Relaxed structures: Sr3Rh2Cu

One point defect at a time was put into Sr3Rh2Cu: Cu vacancy; Sr vacancy; Rh vacancy. The perfect cell has 24 atoms. Its lattice was held, and the atoms relaxed.

Sr3Rh2Cu (R-3c), relaxed in r2SCAN:
{"group": "R-3c", "cell": {"a": 8.645, "c": 14.92}, "sites": [["Cu", "6b", 0, 0, 0], ["Rh", "12c", 0, 0, 0.1638], ["Sr", "18e", 0, 0.3266, 0.25]]}

Sr3Rh2Cu (R-3c), relaxed in PBEsol:
{"group": "R-3c", "cell": {"a": 8.515, "c": 14.871}, "sites": [["Cu", "6b", 0, 0, 0], ["Rh", "12c", 0, 0, 0.1638], ["Sr", "18e", 0, 0.3266, 0.25]]}

Sr3Rh2Cu (R-3c), relaxed in r2SCAN+rVV10:
{"group": "R-3c", "cell": {"a": 8.583, "c": 14.874}, "sites": [["Cu", "6b", 0, 0, 0], ["Rh", "12c", 0, 0, 0.1637], ["Sr", "18e", 0, 0.3269, 0.25]]}

A neutral Cu vacancy in Sr3Rh2Cu (R-3c), 24-atom cell, relaxed in r2SCAN:
{"group": "R-3", "cell": {"a": 8.645, "c": 29.84}, "sites": [["Cu", "3b", 0, 0, 0.5], ["Cu", "6c", 0, 0, 0.2492], ["Rh", "6c", 0, 0, 0.0801], ["Rh", "6c", 0, 0, 0.1666], ["Rh", "6c", 0, 0, 0.3313], ["Rh", "6c", 0, 0, 0.4178], ["Sr", "18f", 0.0003, 0.6739, 0.8751], ["Sr", "18f", 0.0034, 0.3295, 0.6254]]}

A neutral Cu vacancy in Sr3Rh2Cu (R-3c), 24-atom cell, relaxed in PBEsol:
{"group": "R-3", "cell": {"a": 8.515, "c": 29.743}, "sites": [["Cu", "3b", 0, 0, 0.5], ["Cu", "6c", 0, 0, 0.2487], ["Rh", "6c", 0, 0, 0.079], ["Rh", "6c", 0, 0, 0.1658], ["Rh", "6c", 0, 0, 0.331], ["Rh", "6c", 0, 0, 0.4176], ["Sr", "18f", 0.0003, 0.3265, 0.8752], ["Sr", "18f", 0.0033, 0.6739, 0.6255]]}

A neutral Cu vacancy in Sr3Rh2Cu (R-3c), 24-atom cell, relaxed in r2SCAN+rVV10:
{"group": "R-3", "cell": {"a": 8.583, "c": 29.748}, "sites": [["Cu", "3b", 0, 0, 0.5], ["Cu", "6c", 0, 0, 0.2487], ["Rh", "6c", 0, 0, 0.0787], ["Rh", "6c", 0, 0, 0.1658], ["Rh", "6c", 0, 0, 0.3309], ["Rh", "6c", 0, 0, 0.4176], ["Sr", "18f", 0.0003, 0.3266, 0.8752], ["Sr", "18f", 0.0031, 0.6628, 0.2923]]}

A neutral Sr vacancy in Sr3Rh2Cu (R-3c), 24-atom cell, relaxed in r2SCAN:
23
Lattice="-8.6445 0 0 4.3223 -7.4864 0 4.3223 -2.4955 9.9468" pbc="T T T"
Sr -2.684 -4.775 1.246
Sr 1.008 -2.547 1.163
Sr 1.499 -7.663 1.289
Rh 4.402 -7.403 2.271
Rh -0.015 -5.168 2.346
Cu -4.599 -2.398 2.302
Sr 2.866 -4.973 3.492
Sr -1.556 -7.542 4.103
Sr -1.407 -2.375 4.373
Cu 0.083 -4.953 4.814
Rh -4.35 -2.571 4.78
Rh 4.18 -7.303 4.867
Sr -3.313 -4.943 6.56
Sr 1.659 -7.035 6.775
Sr 1.819 -3.022 6.933
Cu 4.561 -7.915 7.2
Rh -0.375 -4.937 7.222
Rh -4.075 -2.125 7.296
Sr -1.424 -7.401 8.824
Sr -1.435 -2.558 8.925
Rh 4.408 -7.623 9.658
Cu 4.223 -2.481 9.716
Rh -0.004 -5.021 9.785

A neutral Sr vacancy in Sr3Rh2Cu (R-3c), 24-atom cell, relaxed in PBEsol:
23
Lattice="-8.515 0 0 4.2575 -7.3742 0 4.2575 -2.4581 9.9142" pbc="T T T"
Sr -2.652 -4.71 1.232
Sr 1.013 -2.514 1.161
Sr 1.472 -7.533 1.27
Rh 4.344 -7.301 2.267
Rh -0.02 -5.093 2.346
Cu -4.521 -2.355 2.3
Sr 2.828 -4.904 3.481
Sr -1.529 -7.421 4.091
Sr -1.396 -2.347 4.335
Cu 0.095 -4.882 4.808
Rh -4.301 -2.545 4.773
Rh 4.114 -7.191 4.852
Sr -3.278 -4.873 6.551
Sr 1.643 -6.921 6.757
Sr 1.789 -2.98 6.902
Cu 4.495 -7.806 7.181
Rh -0.386 -4.857 7.204
Rh -4.008 -2.079 7.27
Sr -1.399 -7.291 8.787
Sr -1.42 -2.517 8.892
Rh 4.339 -7.497 9.632
Cu 4.154 -2.457 9.683
Rh 0.013 -4.943 9.751

A neutral Sr vacancy in Sr3Rh2Cu (R-3c), 24-atom cell, relaxed in r2SCAN+rVV10:
23
Lattice="-8.5827 0 0 4.2914 -7.4329 0 4.2914 -2.4776 9.916" pbc="T T T"
Sr -2.67 -4.738 1.247
Sr 1.002 -2.529 1.167
Sr 1.491 -7.609 1.292
Rh 4.379 -7.348 2.253
Rh -0.018 -5.14 2.334
Cu -4.574 -2.375 2.286
Sr 2.849 -4.935 3.482
Sr -1.538 -7.482 4.108
Sr -1.4 -2.366 4.364
Rh 4.149 -7.25 4.845
Cu 0.092 -4.913 4.794
Rh -4.322 -2.557 4.756
Sr -3.3 -4.911 6.561
Sr 1.657 -6.977 6.77
Sr 1.802 -3.004 6.917
Cu 4.533 -7.867 7.168
Rh -0.382 -4.904 7.191
Rh -4.046 -2.104 7.265
Sr -1.413 -7.351 8.804
Sr -1.428 -2.536 8.911
Rh 4.369 -7.554 9.614
Rh 0.011 -4.983 9.745
Cu 4.186 -2.479 9.674

A neutral Rh vacancy in Sr3Rh2Cu (R-3c), 24-atom cell, relaxed in r2SCAN:
23
Lattice="-8.6445 0 0 4.3223 -7.4864 0 4.3223 -2.4955 9.9468" pbc="T T T"
Cu 4.322 -7.486 0.06
Rh -4.322 -2.495 0.065
Sr 1.332 -7.43 1.175
Sr -2.778 -4.925 1.175
Sr 1.446 -2.618 1.175
Rh 0 -4.991 2.518
Cu -4.322 -2.495 2.533
Sr -1.503 -7.487 3.77
Sr 2.913 -5.045 3.77
Sr -1.41 -2.442 3.77
Rh 4.322 -7.486 4.978
Cu 0 -4.991 4.976
Rh -4.322 -2.495 5.01
Sr 1.421 -7.537 6.232
Sr -2.915 -4.949 6.232
Sr 1.494 -2.487 6.232
Cu 4.322 -7.486 7.42
Rh 0 -4.991 7.424
Rh -4.322 -2.495 7.595
Sr -1.406 -7.435 8.66
Sr 2.82 -4.987 8.66
Sr -1.413 -2.551 8.66
Rh 4.322 -7.486 9.854

A neutral Rh vacancy in Sr3Rh2Cu (R-3c), 24-atom cell, relaxed in PBEsol:
23
Lattice="-8.515 0 0 4.2575 -7.3742 0 4.2575 -2.4581 9.9142" pbc="T T T"
Cu 4.258 -7.374 0.087
Rh -4.258 -2.458 0.066
Sr 1.309 -7.316 1.174
Sr -2.733 -4.849 1.174
Sr 1.424 -2.583 1.174
Rh 0 -4.916 2.504
Cu -4.258 -2.458 2.528
Sr -1.483 -7.376 3.755
Sr 2.872 -4.97 3.755
Sr -1.389 -2.402 3.755
Rh 4.258 -7.374 4.939
Cu 0 -4.916 4.956
Rh -4.258 -2.458 4.999
Sr 1.398 -7.425 6.213
Sr -2.872 -4.872 6.213
Sr 1.474 -2.451 6.213
Cu 4.258 -7.374 7.378
Rh 0 -4.916 7.398
Rh -4.258 -2.458 7.584
Sr -1.385 -7.324 8.634
Sr 2.778 -4.911 8.634
Sr -1.393 -2.513 8.634
Rh 4.258 -7.374 9.811

A neutral Rh vacancy in Sr3Rh2Cu (R-3c), 24-atom cell, relaxed in r2SCAN+rVV10:
23
Lattice="-8.5827 0 0 4.2914 -7.4329 0 4.2914 -2.4776 9.916" pbc="T T T"
Cu 4.291 -7.433 0.086
Rh -4.291 -2.478 0.07
Sr 1.331 -7.378 1.176
Sr -2.764 -4.896 1.176
Sr 1.433 -2.591 1.176
Rh 0 -4.955 2.504
Cu -4.291 -2.478 2.532
Sr -1.494 -7.433 3.752
Sr 2.893 -5.01 3.752
Sr -1.399 -2.422 3.752
Rh 4.291 -7.433 4.938
Cu 0 -4.955 4.956
Rh -4.291 -2.478 5.004
Sr 1.41 -7.482 6.213
Sr -2.893 -4.914 6.213
Sr 1.483 -2.471 6.213
Cu 4.291 -7.433 7.379
Rh 0 -4.955 7.399
Rh -4.291 -2.478 7.592
Sr -1.399 -7.382 8.635
Sr 2.801 -4.954 8.635
Sr -1.402 -2.53 8.635
Rh 4.291 -7.433 9.81
